Relaxed structures: CdHg3Te4

In CdHg3Te4, one Hg atom in 12 (site 1 of 2) was replaced by In, Au or Bi. All runs used one cell of 32 atoms, in which the atoms and the lattice relaxed.

In substituting for Hg (site 1 of 2) in CdHg3Te4 (Amm2), 1 in 12, relaxed in r2SCAN:
32
Lattice="-9.409 0 0 4.7045 -9.2603 -0.0081 0 0.0115 13.1562" pbc="T T T"
Te -7.068 -2.309 1.65
Te -2.341 -2.309 1.65
Te -2.34 -6.921 1.656
Te 2.34 -6.921 1.656
Hg -4.704 -2.264 3.2
In -4.704 -6.967 3.255
Hg 0 -2.302 3.252
Hg 0 -6.964 3.351
Te -4.704 -4.642 4.925
Te -4.704 -9.249 4.964
Te 0 -4.605 4.958
Te -4.704 -0.035 4.966
Hg -2.323 -9.234 6.583
Hg 2.323 -9.234 6.583
Cd -2.341 -4.636 6.58
Cd 2.341 -4.636 6.58
Te -2.349 -6.937 8.242
Te 2.349 -6.937 8.242
Te -7.056 -2.313 8.224
Te -2.353 -2.313 8.224
Hg -4.704 -6.96 9.845
Hg 0 -2.371 9.843
Hg -4.704 -2.307 9.844
Hg 0 -6.945 9.854
Te 0 -4.653 11.544
Te -4.704 -4.635 11.5
Te 0 -0.02 11.52
Te -4.704 0.005 11.552
Cd -2.369 -9.247 13.13
Cd 2.369 -9.247 13.13
Hg -7.035 -4.557 13.083
Hg -2.374 -4.557 13.083

In substituting for Hg (site 1 of 2) in CdHg3Te4 (Amm2), 1 in 12, relaxed in PBEsol:
32
Lattice="-9.3051 0 0 4.6525 -9.1737 -0.0082 0 0.0115 13.0289" pbc="T T T"
Te -2.293 -6.861 1.624
Te 2.293 -6.861 1.624
Te -6.986 -2.288 1.631
Te -2.319 -2.288 1.631
In -4.653 -6.905 3.218
Hg -4.653 -2.262 3.188
Hg 0 -2.277 3.219
Hg 0 -6.894 3.321
Te -4.653 -4.589 4.89
Te 0 -4.56 4.905
Te -4.653 -0.033 4.913
Te 0 -0.004 4.932
Hg -2.297 -9.151 6.52
Hg 2.297 -9.151 6.52
Cd -2.312 -4.592 6.519
Cd 2.312 -4.592 6.519
Te -6.978 -2.291 8.145
Te -2.327 -2.291 8.145
Te -2.324 -6.873 8.159
Te 2.324 -6.873 8.159
Hg -4.653 -6.883 9.752
Hg 0 -6.871 9.76
Hg -4.653 -2.284 9.753
Hg 0 -2.33 9.754
Te -4.653 -4.587 11.392
Te 0 -4.599 11.424
Te -4.653 0.008 11.428
Te 0 -0.01 11.407
Hg -6.962 -4.525 12.968
Hg -2.343 -4.525 12.968
Cd -6.99 0.007 13.008
Cd -2.315 0.007 13.008

Au substituting for Hg (site 1 of 2) in CdHg3Te4 (Amm2), 1 in 12, relaxed in r2SCAN:
32
Lattice="-9.1927 0 0 4.5963 -9.2683 0.0022 0 -0.0031 13.1462" pbc="T T T"
Cd -2.304 -9.256 0.026
Cd 2.304 -9.256 0.026
Hg -2.299 -4.668 0.053
Hg 2.299 -4.668 0.053
Te -6.888 -2.313 1.648
Te -2.304 -2.313 1.648
Te -2.386 -6.96 1.692
Te 2.386 -6.96 1.692
Hg 0 -6.95 3.233
Au -4.596 -6.975 3.279
Hg 0 -2.295 3.323
Hg -4.596 -2.355 3.354
Te 0 -9.25 4.921
Te -4.596 -9.184 4.852
Te -4.596 -4.725 4.864
Te 0 -4.645 4.919
Cd -6.862 -4.635 6.542
Cd -2.33 -4.635 6.542
Hg -6.936 -0.01 6.552
Hg -2.256 -0.01 6.552
Te -2.302 -6.948 8.195
Te 2.302 -6.948 8.195
Te -6.893 -2.324 8.199
Te -2.3 -2.324 8.199
Hg -4.596 -6.934 9.87
Hg 0 -6.938 9.856
Hg -4.596 -2.296 9.875
Hg 0 -2.325 9.867
Te -4.596 -9.266 11.504
Te 0 -9.249 11.519
Te -4.596 -4.621 11.513
Te 0 -4.636 11.521

Au substituting for Hg (site 1 of 2) in CdHg3Te4 (Amm2), 1 in 12, relaxed in PBEsol:
32
Lattice="-9.1308 0 0 4.5654 -9.1856 -0.0014 0 0.0019 12.9775" pbc="T T T"
Cd -2.286 -9.168 0.028
Cd 2.286 -9.168 0.028
Hg -2.283 -4.631 0.048
Hg 2.283 -4.631 0.048
Te -6.845 -2.296 1.625
Te -2.286 -2.296 1.625
Te -2.372 -6.899 1.678
Te 2.372 -6.899 1.678
Au -4.565 -6.892 3.25
Hg 0 -6.887 3.183
Hg -4.565 -2.316 3.296
Hg 0 -2.278 3.28
Te -4.565 -9.099 4.779
Te -4.565 -4.671 4.798
Te 0 -9.164 4.855
Te 0 -4.606 4.856
Cd -6.818 -4.589 6.457
Cd -2.313 -4.589 6.457
Hg -6.888 -0.007 6.46
Hg -2.243 -0.007 6.46
Te -2.288 -6.886 8.085
Te 2.288 -6.886 8.085
Te -6.848 -2.299 8.093
Te -2.283 -2.299 8.093
Hg -4.565 -6.873 9.74
Hg 0 -6.876 9.723
Hg -4.565 -2.276 9.745
Hg 0 -2.303 9.742
Te -4.565 -9.181 11.359
Te 0 -9.165 11.369
Te -4.565 -4.58 11.365
Te 0 -4.596 11.372

Bi substituting for Hg (site 1 of 2) in CdHg3Te4 (Amm2), 1 in 12, relaxed in r2SCAN:
32
Lattice="-9.4396 0 0 4.7198 -9.3249 -0.0379 0 0.0537 13.2069" pbc="T T T"
Te -2.21 -7.018 1.525
Te 2.21 -7.018 1.525
Te -7.068 -2.348 1.645
Te -2.372 -2.348 1.645
Bi -4.72 -6.998 3.22
Hg 0 -2.366 3.196
Hg -4.72 -2.239 3.249
Hg 0 -6.977 3.396
Te 0 -4.622 4.98
Te 0 -0.115 5.031
Te -4.72 0.004 5.001
Te -4.72 -4.494 5.075
Hg -2.324 -9.242 6.6
Hg 2.324 -9.242 6.6
Cd -2.323 -4.596 6.645
Cd 2.323 -4.596 6.645
Te -2.359 -6.941 8.261
Te 2.359 -6.941 8.261
Te -7.097 -2.269 8.271
Te -2.342 -2.269 8.271
Hg -4.72 -2.356 9.837
Hg -4.72 -6.967 9.866
Hg 0 -6.972 9.881
Hg 0 -2.292 9.898
Te -4.72 -4.647 11.541
Te 0 -4.634 11.534
Te -4.72 -0.011 11.531
Te 0 0.036 11.584
Hg -7.08 -4.54 13.095
Hg -2.359 -4.54 13.095
Cd -7.06 -0.013 13.144
Cd -2.38 -0.013 13.144

Bi substituting for Hg (site 1 of 2) in CdHg3Te4 (Amm2), 1 in 12, relaxed in PBEsol:
32
Lattice="-9.3386 0 0 4.6693 -9.2231 -0.0339 0 0.0479 13.0864" pbc="T T T"
Te -2.167 -6.945 1.501
Te 2.167 -6.945 1.501
Te -6.993 -2.325 1.632
Te -2.345 -2.325 1.632
Bi -4.669 -6.905 3.18
Hg 0 -2.314 3.181
Hg -4.669 -2.235 3.223
Hg 0 -6.902 3.368
Te 0 -4.564 4.927
Te -4.669 -4.449 5.039
Te 0 -0.104 4.996
Te -4.669 -0.005 4.951
Hg -2.297 -9.151 6.544
Hg 2.297 -9.151 6.544
Cd -2.289 -4.559 6.586
Cd 2.289 -4.559 6.586
Te -2.331 -6.872 8.191
Te 2.331 -6.872 8.191
Te -7.02 -2.252 8.194
Te -2.319 -2.252 8.194
Hg -4.669 -6.884 9.78
Hg 0 -6.89 9.798
Hg -4.669 -2.324 9.754
Hg 0 -2.262 9.805
Te -4.669 -4.593 11.439
Te 0 -4.578 11.427
Te -4.669 -0.01 11.424
Te 0 0.036 11.473
Hg -7.006 -4.508 12.988
Hg -2.332 -4.508 12.988
Cd -6.986 -0.026 13.022
Cd -2.353 -0.026 13.022
